Relaxed structures: Al6SbAs5

One point defect at a time was put into Al6SbAs5: As vacancy (site 1 of 2); Al-on-As antisite (site 1 of 2); As vacancy (site 2 of 2). The perfect cell has 36 atoms. Its lattice was held, and the atoms relaxed.

A neutral As vacancy (site 1 of 2) in Al6SbAs5 (P31m), 36-atom cell, spin-polarized, relaxed in PBEsol (VASP):
35
Lattice="0 -6.6808 -7.0374 6.0946 6.6808 -3.5187 6.0946 -6.6808 3.5187" pbc="T T T"
As 6.215 -4.014 -8.298
Al 6.131 -0.124 -8.219
Al 5.972 -3.331 -5.952
Al 10.28 -3.331 -5.952
Al 5.959 3.349 -5.957
As 6.073 -7.528 -5.923
As 10.179 -7.528 -5.923
As 6.074 -0.848 -5.844
Al 2.032 -3.356 -5.732
As 3.943 -10.695 -4.779
Al 4.026 -6.804 -4.7
Al 8.126 -6.833 -4.673
As 4.055 -4.29 -4.714
Sb 8.126 -4.192 -4.693
Al 4.037 0.011 -4.681
Sb 8.126 -11.046 -4.647
Al 8.126 -0.079 -4.648
Al 4.198 -3.331 -2.438
Al 4.152 3.341 -2.394
As 8.126 -7.568 -2.305
As 4.084 -7.529 -2.325
As 4.125 -0.845 -2.341
As 8.126 -0.824 -2.297
Al 8.126 4.066 -2.287
Al 8.126 -3.303 -2.214
As 6.103 -10.971 -1.195
Al 6.121 -6.67 -1.162
As 6.107 -4.201 -1.17
As 10.145 -4.201 -1.17
Al 6.131 0.126 -1.199
Al 10.121 0.126 -1.199
Sb 2.032 -4.059 -1.105
Al 2.032 -0.414 -1.017
Al 6.006 -3.34 1.125
As 6.032 -7.526 1.178

A neutral Al-on-As antisite (site 1 of 2) in Al6SbAs5 (P31m), 36-atom cell, spin-polarized, relaxed in PBEsol (VASP):
36
Lattice="0 -6.6808 -7.0374 6.0946 6.6808 -3.5187 6.0946 -6.6808 3.5187" pbc="T T T"
As 6.057 -4.231 -8.172
Al 6.043 0.059 -8.199
Al 2.032 -7.53 -5.884
As 6.068 -7.529 -5.883
As 10.184 -7.529 -5.883
Al 5.982 -3.287 -5.918
Al 10.27 -3.287 -5.918
As 6.068 -0.824 -5.891
Al 5.985 3.396 -5.913
Al 2.032 -3.308 -5.727
As 4.1 -10.912 -4.653
Sb 8.126 -10.839 -4.707
Al 8.126 -6.848 -4.698
Al 4.115 -6.622 -4.681
As 4.072 -4.155 -4.671
Sb 8.126 -4.195 -4.685
Al 8.126 -0.135 -4.694
Al 4.07 0.029 -4.721
As 4.089 -7.504 -2.372
Al 4.173 -3.284 -2.394
As 4.113 -0.826 -2.412
Al 4.195 3.376 -2.412
As 8.126 -7.517 -2.314
As 8.126 -0.822 -2.309
Al 8.126 -3.288 -2.211
Al 8.126 3.285 -2.109
Al 2.032 -0.115 -1.289
As 6.085 -10.836 -1.152
Al 6.088 -6.652 -1.202
As 6.097 -4.178 -1.174
As 10.156 -4.178 -1.174
Al 6.081 -0.009 -1.166
Al 10.171 -0.009 -1.166
Sb 2.032 -4.156 -1.132
As 6.045 -7.507 1.107
Al 5.963 -3.305 1.107

A neutral As vacancy (site 2 of 2) in Al6SbAs5 (P31m), 36-atom cell, spin-polarized, relaxed in PBEsol (VASP):
{"group": "R3", "cell": {"a": 12.189, "c": 20.042}, "sites": [["Al", "3a", 0, 0, 0.1071], ["Al", "3a", 0, 0, 0.4433], ["Al", "3a", 0, 0, 0.776], ["Al", "9b", 0.0002, 0.6693, 0.1188], ["Al", "9b", 0.0011, 0.3315, 0.1097], ["Al", "9b", 0.0817, 0.18, 0.2794], ["Al", "9b", 0.0965, 0.2163, 0.6089], ["Al", "9b", 0.0991, 0.2177, 0.942], ["As", "3a", 0, 0, 0.6525], ["As", "3a", 0, 0, 0.9841], ["As", "9b", 0.0013, 0.3246, 0.319], ["As", "9b", 0.1054, 0.2163, 0.1552], ["As", "9b", 0.1071, 0.2207, 0.8183], ["As", "9b", 0.108, 0.2213, 0.485], ["Sb", "9b", 0.0013, 0.6743, 0.3192]]}
